Relaxed structures: WSi2

In WSi2, one W atom in 9 was replaced by Cr, Ta or Re. All runs used one cell of 27 atoms, in which the atoms and the lattice relaxed.

Cr substituting for W in WSi2 (I4/mmm), 1 in 9, relaxed in PBEsol (VASP):
{"group": "I4/mmm", "cell": {"a": 9.574, "c": 7.787}, "sites": [["Cr", "2a", 0, 0, 0], ["Si", "4e", 0, 0, 0.331], ["Si", "16m", 0.1643, 0.1643, 0.1637], ["Si", "16n", 0, 0.333, 0.3341], ["W", "8h", 0.1662, 0.1662, 0.5], ["W", "8i", 0, 0.3329, 0]]}

Ta substituting for W in WSi2 (I4/mmm), 1 in 9, relaxed in PBEsol (VASP):
{"group": "I4/mmm", "cell": {"a": 9.628, "c": 7.854}, "sites": [["Si", "4e", 0, 0, 0.3347], ["Si", "16m", 0.1675, 0.1675, 0.1662], ["Si", "16n", 0, 0.3331, 0.3344], ["Ta", "2a", 0, 0, 0], ["W", "8h", 0.167, 0.167, 0.5], ["W", "8i", 0, 0.3343, 0]]}

Re substituting for W in WSi2 (I4/mmm), 1 in 9, relaxed in PBEsol (VASP):
{"group": "I4/mmm", "cell": {"a": 9.608, "c": 7.801}, "sites": [["Re", "2a", 0, 0, 0], ["Si", "4e", 0, 0, 0.3349], ["Si", "16m", 0.167, 0.167, 0.1655], ["Si", "16n", 0, 0.3332, 0.3344], ["W", "8h", 0.1662, 0.1662, 0.5], ["W", "8i", 0, 0.3321, 0]]}
